In5AlAs4Sb2 (P3m1)

In5AlAs4Sb2 was modelled from In5GaAs4Sb2 (P3m1; itself made from InAs by substitution) by replacing Ga by Al.

Structure relaxed by r2SCAN in our DFT code. Relaxed separately: the hybrid HISS (our DFT code) and PBEsol (our DFT code).

Computing times, on virtual CPUs of a shared AMD EPYC server
Method | k-points | One run
r2SCAN (our DFT code) | 7×7×1 | 69 s on 1 CPU
r2SCAN (VASP) | 7×7×1 | not given
PBEsol (our DFT code) | 7×7×1 | 47 s on 1 CPU
r2SCAN+SOC (our DFT code) | 7×7×1 | 2.2 min on 2 CPUs
HISS (our DFT code) | 4×4×1 | 92 s on 2 CPUs
One run is the wall time to compute the 12-atom cell from scratch, at fixed geometry with those k-points, plus any analysis of its bands, orbitals and charges, which differs between methods. Semilocal runs correct the energies, forces and stresses of HISS (our DFT code) for a coarse k-mesh, and a single run's time leaves them out.

Spin-orbit coupling is left out of the properties listed below, though the crystal holds Sb. HISS is a doubly range-separated hybrid on PBE, with exact exchange only at middle range.

Property | r2SCAN | HISS | PBEsol
Band gap (eV) | 0.00 | 0.31 | 0.00
Formation energy (eV/atom) | −0.330 | n/a | −0.150
Volume per atom (Å³) | 29.68 | 28.95 | 29.32
Bulk modulus (GPa) | n/a | n/a | 52

It has no band gap in r2SCAN. The hybrid HSE06 in our DFT code has no result, as its electronic state failed the program's own checks.

At 0 K, PBEsol finds no imaginary vibration at the zone centre.

data_In5AlAs4Sb2
_symmetry_space_group_name_H-M 'P3m1'
_symmetry_Int_Tables_number 156
_cell_length_a 4.373
_cell_length_b 4.373
_cell_length_c 21.506
_cell_angle_alpha 90
_cell_angle_beta 90
_cell_angle_gamma 120
loop_
_atom_site_label
_atom_site_fract_x
_atom_site_fract_y
_atom_site_fract_z
Al1 0.6667 0.3333 0.709
As1 0 0 0.9859
As2 0 0 0.5139
As3 0.3333 0.6667 0.6778
As4 0.6667 0.3333 0.8231
In1 0.3333 0.6667 0.0257
In2 0.6667 0.3333 0.2091
In3 0 0 0.3916
In4 0.3333 0.6667 0.554
In5 0 0 0.8628
Sb1 0.3333 0.6667 0.1574
Sb2 0.6667 0.3333 0.3397